Monoclinic CsRbZn2I6 from first principles

CsRbZn2I6 was built from CsZnI3 (Cmc21) by replacing 50% of the Cs by Rb in an ordered pattern.

Structure relaxed by HSE06 in our DFT code. Relaxed separately: r2SCAN (our DFT code) and the machine-learned potential SevenNet-l3i5.

Computing times, on virtual CPUs of a shared AMD EPYC server
Method | k-points | One run
HSE06 (our DFT code) | 3×3×4 | 87 s on 4 CPUs
r2SCAN (our DFT code) | 3×3×4 | 99 s on 1 CPU
r2SCAN+D3(BJ) (GPAW) | 3×3×4 | not given
mTASK (VASP) | 3×3×4 | not given
DD-r2SCANH (VASP) | 2×2×2 | not given
SevenNet-l3i5 | n/a | under 1 s on 1 CPU
One run is the wall time to compute the 10-atom cell from scratch, at fixed geometry with those k-points, plus any analysis of its bands, orbitals and charges, which differs between methods. One run of DD-r2SCANH (VASP) leaves out the run for its permittivity.

Spin-orbit coupling is left out of the properties listed below, though the crystal holds I. The formation energy's elemental references include the I2 molecule.

data_CsRbZn2I6
_symmetry_space_group_name_H-M 'Cm'
_symmetry_Int_Tables_number 8
_cell_length_a 16.517
_cell_length_b 8.452
_cell_length_c 6.976
_cell_angle_alpha 90
_cell_angle_beta 90.06
_cell_angle_gamma 90
loop_
_atom_site_label
_atom_site_fract_x
_atom_site_fract_y
_atom_site_fract_z
Zn1 0.5768 0 0.1062
Zn2 0.4245 0 0.6059
I1 0.578 0 0.4931
I2 0.4239 0 0.9933
I3 0.3527 0.2605 0.5099
I4 0.1517 0.2428 0.0094
Rb1 0.8364 0 0.9825
Cs1 0.1517 0 0.5006

Property | HSE06 | r2SCAN | SevenNet-l3i5
Band gap (eV) | 4.19 | 3.65 | n/a
Formation energy (eV/atom) | −1.213 | −1.289 | −1.119
Volume per atom (Å³) | 48.69 | 44.71 | 50.07
Bulk modulus (GPa) | n/a | n/a | 5

Local-orbital LDA in the program CP2K disagrees on the volume per atom, giving 39.08 Å³. The hybrid DD-r2SCANH in the program VASP disagrees on the band gap, giving 5.62 eV. PBEsol+D3(BJ) in the program VASP has no result, as it relaxes the crystal to another structure.

At 0 K, HSE06 finds a vibration that is very soft or unstable, though r2SCAN finds no imaginary vibration at the zone centre.